Relaxed structures: InAl2GaO6

Biaxial strain was applied to InAl2GaO6 in the (0001) plane. Positive strain is tensile. Indices refer to the conventional cell of the ordered crystal (R3). The atoms and the rest of the lattice relaxed, so that the only stress is the imposed one.

InAl2GaO6 (R3), relaxed in PBE+D3 (SIESTA):
{"group": "R3", "cell": {"a": 5.077, "c": 13.373}, "sites": [["Al", "3a", 0, 0, 0.1475], ["Al", "3a", 0, 0, 0.6517], ["Ga", "3a", 0, 0, 0.3601], ["In", "3a", 0, 0, 0.8722], ["O", "9b", 0.0099, 0.372, 0.4095], ["O", "9b", 0.0177, 0.6109, 0.9133]]}

InAl2GaO6 (R3), +1% biaxial strain in the (0001) plane, relaxed in PBE (VASP):
{"group": "R3", "cell": {"a": 5.12, "c": 13.409}, "sites": [["Al", "3a", 0, 0, 0.3493], ["Al", "3a", 0, 0, 0.8529], ["Ga", "3a", 0, 0, 0.6419], ["In", "3a", 0, 0, 0.1308], ["O", "9b", 0.036, 0.3436, 0.9229], ["O", "9b", 0.0695, 0.7173, 0.4188]]}

InAl2GaO6 (R3), +1% biaxial strain in the (0001) plane, relaxed in PBE+D3 (SIESTA):
{"group": "R3", "cell": {"a": 5.128, "c": 13.289}, "sites": [["Al", "3a", 0, 0, 0.349], ["Al", "3a", 0, 0, 0.8528], ["Ga", "3a", 0, 0, 0.6394], ["In", "3a", 0, 0, 0.1272], ["O", "9b", 0.0387, 0.3436, 0.9239], ["O", "9b", 0.0727, 0.7209, 0.42]]}

InAl2GaO6 (R3), +2% biaxial strain in the (0001) plane, relaxed in PBE (VASP):
{"group": "R3", "cell": {"a": 5.171, "c": 13.328}, "sites": [["Al", "3a", 0, 0, 0.3499], ["Al", "3a", 0, 0, 0.8532], ["Ga", "3a", 0, 0, 0.6415], ["In", "3a", 0, 0, 0.1302], ["O", "9b", 0.0361, 0.3438, 0.9229], ["O", "9b", 0.0689, 0.716, 0.4188]]}

InAl2GaO6 (R3), +2% biaxial strain in the (0001) plane, relaxed in PBE+D3 (SIESTA):
{"group": "R3", "cell": {"a": 5.179, "c": 13.206}, "sites": [["Al", "3a", 0, 0, 0.3496], ["Al", "3a", 0, 0, 0.8531], ["Ga", "3a", 0, 0, 0.6389], ["In", "3a", 0, 0, 0.1265], ["O", "9b", 0.0387, 0.3438, 0.9239], ["O", "9b", 0.0718, 0.7193, 0.4201]]}

InAl2GaO6 (R3), +3% biaxial strain in the (0001) plane, relaxed in PBE (VASP):
{"group": "R3", "cell": {"a": 5.221, "c": 13.25}, "sites": [["Al", "3a", 0, 0, 0.1465], ["Al", "3a", 0, 0, 0.6495], ["Ga", "3a", 0, 0, 0.3589], ["In", "3a", 0, 0, 0.8703], ["O", "9b", 0.0106, 0.3695, 0.4104], ["O", "9b", 0.0202, 0.6185, 0.9145]]}

InAl2GaO6 (R3), +3% biaxial strain in the (0001) plane, relaxed in r2SCAN (our DFT code):
{"group": "R3", "cell": {"a": 5.159, "c": 13.086}, "sites": [["Al", "3a", 0, 0, 0.1465], ["Al", "3a", 0, 0, 0.6494], ["Ga", "3a", 0, 0, 0.3583], ["In", "3a", 0, 0, 0.8703], ["O", "9b", 0.0109, 0.3681, 0.4105], ["O", "9b", 0.0207, 0.6192, 0.9147]]}

InAl2GaO6 (R3), +3% biaxial strain in the (0001) plane, relaxed in PBE+D3 (SIESTA):
{"group": "R3", "cell": {"a": 5.229, "c": 13.128}, "sites": [["Al", "3a", 0, 0, 0.1466], ["Al", "3a", 0, 0, 0.6498], ["Ga", "3a", 0, 0, 0.3615], ["In", "3a", 0, 0, 0.8741], ["O", "9b", 0.0106, 0.372, 0.4094], ["O", "9b", 0.0199, 0.6154, 0.9133]]}

InAl2GaO6 (R3), +3% biaxial strain in the (0001) plane, other dimensions held, relaxed in PBE (VASP):
{"group": "R3", "cell": {"a": 5.221, "c": 13.492}, "sites": [["Al", "3a", 0, 0, 0.1465], ["Al", "3a", 0, 0, 0.6497], ["Ga", "3a", 0, 0, 0.3575], ["In", "3a", 0, 0, 0.8684], ["O", "9b", 0.0108, 0.369, 0.4108], ["O", "9b", 0.0202, 0.619, 0.9152]]}

InAl2GaO6 (R3), +3% biaxial strain in the (0001) plane, other dimensions held, relaxed in PBE+D3 (SIESTA):
{"group": "R3", "cell": {"a": 5.229, "c": 13.373}, "sites": [["Al", "3a", 0, 0, 0.1467], ["Al", "3a", 0, 0, 0.6502], ["Ga", "3a", 0, 0, 0.3601], ["In", "3a", 0, 0, 0.8719], ["O", "9b", 0.011, 0.3716, 0.4098], ["O", "9b", 0.0201, 0.616, 0.9139]]}
